Relaxed structures: ZrWGa6

The amount of Ge in ZrWGa6 was varied, by putting it in place of one Ga atom (next to 8 Ga, 3 W and 1 Zr) in cells of 24, 16 and 8 atoms. In each cell the atoms and the lattice relaxed.

Ge substituting for Ga (next to 8 Ga, 3 W and 1 Zr) in ZrWGa6 (C2/m), 5.56% Ge, relaxed in PBE (GPAW):
24
Lattice="4.7961 5.8945 0.0254 -4.7961 5.8945 -0.0254 -3.0451 0 6.9973" pbc="T T T"
Zr 0.002 3.901 0.003
Zr 0.002 7.888 0.003
Ga -2.791 3.941 0.898
Ga 2.032 5.895 0.904
Ga -2.791 7.848 0.898
Ga -0.785 5.895 1.717
Ga -0.811 1.984 1.88
Ga -0.811 9.805 1.88
Ga 1.256 3.941 2.629
Ga -3.566 5.895 2.62
Ga 1.256 7.848 2.629
W -1.481 4.103 3.507
W 3.207 5.895 3.538
W -1.481 7.686 3.507
Ga -4.28 3.911 4.35
Ga -4.28 7.878 4.35
Ge 0.499 5.895 4.392
Ga -2.201 2.023 5.124
Ga -2.201 9.766 5.124
Ga -2.343 5.895 5.233
Ga -0.257 3.92 6.139
Ga -5.086 5.895 6.067
Ga -0.257 7.869 6.139
Zr 1.743 5.895 6.99

Ge substituting for Ga (next to 8 Ga, 3 W and 1 Zr) in ZrWGa6 (C2/m), 8.33% Ge, relaxed in PBE (GPAW):
16
Lattice="4.7813 -1.9789 0.0196 1.7295 1.9603 7.0341 -4.77 -5.9094 -0.009" pbc="T T T"
Zr 0.005 -3.947 0.011
Ga -2.77 -3.955 0.908
Ga 2 -1.957 0.92
Ga -0.773 -5.923 1.725
Ga -0.855 -1.969 1.963
Ga 1.24 -3.943 2.643
Ga 1.223 -0.004 2.634
W -1.486 -4.148 3.538
W 3.256 -1.78 3.524
Ge 0.51 -5.943 4.402
Ga 0.51 -1.97 4.387
Ga 2.617 -3.937 5.076
Ga 2.486 -0.029 5.306
Ga -0.26 -3.937 6.126
Ga 4.498 -2.002 6.188
Zr 1.733 -5.923 7.011

Ge substituting for Ga (next to 8 Ga, 3 W and 1 Zr) in ZrWGa6 (C2/m), 16.7% Ge, relaxed in PBE (GPAW):
8
Lattice="0 -4.0456 0 4.7589 2.0228 0.0275 1.7409 2.0228 6.9431" pbc="T T T"
Ga 1.991 -2.023 0.91
Ga 3.938 0 1.849
Ga 1.237 0 2.598
W 3.251 2.023 3.505
Ge 5.28 0 4.352
Ga 2.552 0 5.109
Ga 4.505 2.023 6.095
Zr 1.736 -2.023 6.922
